Magnetic moments of MgGd4Ga12 (Im-3m)

The starting structure is that of Dy4PdGa12 (Im-3m), with Dy replaced by Gd, and Pd replaced by Mg.

VASP relaxed the atoms and the lattice in PBE+U, with PBE PAW potentials (Mg, Ga_d, Gd), a 520 eV cutoff, Gaussian smearing of 0.1 eV, U = 6 eV on Gd f and 4×4×4 k-points along the computed cell's own vectors. The spins are collinear and spin–orbit coupling is left out, so no moment has an orbital part. An atom's moment is the part within a sphere round it, so the atoms' moments needn't add up to the cell's. In a test, a search of spin orders like the one below ended with antiparallel spins for three in four known antiferromagnets, and with parallel ones for seven in eight ferromagnets.

Computing times, on virtual CPUs of a shared server
Method | k-points | Work | Runs | Total CPU time
PBE+U (VASP) | 4×4×4 | 1 cell of 17 atoms, relaxed | 6 | 8.1 h
A total includes any relaxation, mostly from another method's geometry, and further runs for band edges, spin states, other properties or references, whose cells and meshes can differ.

The PBE+U formation energy is against the pure elements, each relaxed by the same method, and has no fitted corrections. In a test on known compounds, such values lay typically 0.05 eV per atom from measured enthalpies, and over 0.18 in one case of ten. It doesn't show whether the crystal is stable against other compounds.

The crystal is cubic (Im-3m). Its 17-atom cell in POSCAR format:
MgGd4Ga12
1.0
-4.412 4.412 4.412
4.412 -4.412 4.412
4.412 4.412 -4.412
Mg Ga Gd
1 12 4
Direct
0 0 0
0.75 0.25 0.5
0.75 0.5 0.25
0.5 0.25 0.75
0.25 0.5 0.75
0.25 0.75 0.5
0.5 0.75 0.25
0.6886 0.6886 0
0.3114 0 0.3114
0 0.3114 0.3114
0.3114 0.3114 0
0.6886 0 0.6886
0 0.6886 0.6886
0 0 0.5
0 0.5 0
0.5 0 0
0.5 0.5 0.5

Spin moments in μB, in the same order of atoms:
PBE+U: 0.00 0.00 0.00 0.00 0.00 0.00 0.00 0.00 0.00 0.00 0.00 0.00 0.00 6.93 6.93 −6.93 −6.93

Net spin moment of the 17-atom cell: PBE+U gives 0.00 μB
Formation energy: PBE+U gives −0.490 eV/atom
Volume: PBE+U gives 20.21 Å³ per atom

In PBE+U the state given has antiparallel spins that cancel, and no gap or one of under 0.1 eV. Its spins started with sizes of 7 μB on Gd. The crystal was first relaxed from a start with parallel spins, and two other patterns of signs were then tried at that geometry. The lower lay 8 meV per atom of Gd below the first state, so it was relaxed in its turn and is the one given. The first had parallel spins, with a net moment of 28.44 μB for this cell. So small a difference leaves the true order open. The relaxation kept the symmetry of the atoms and their starting spins. Any distortions of under 0.02 Å were then averaged out.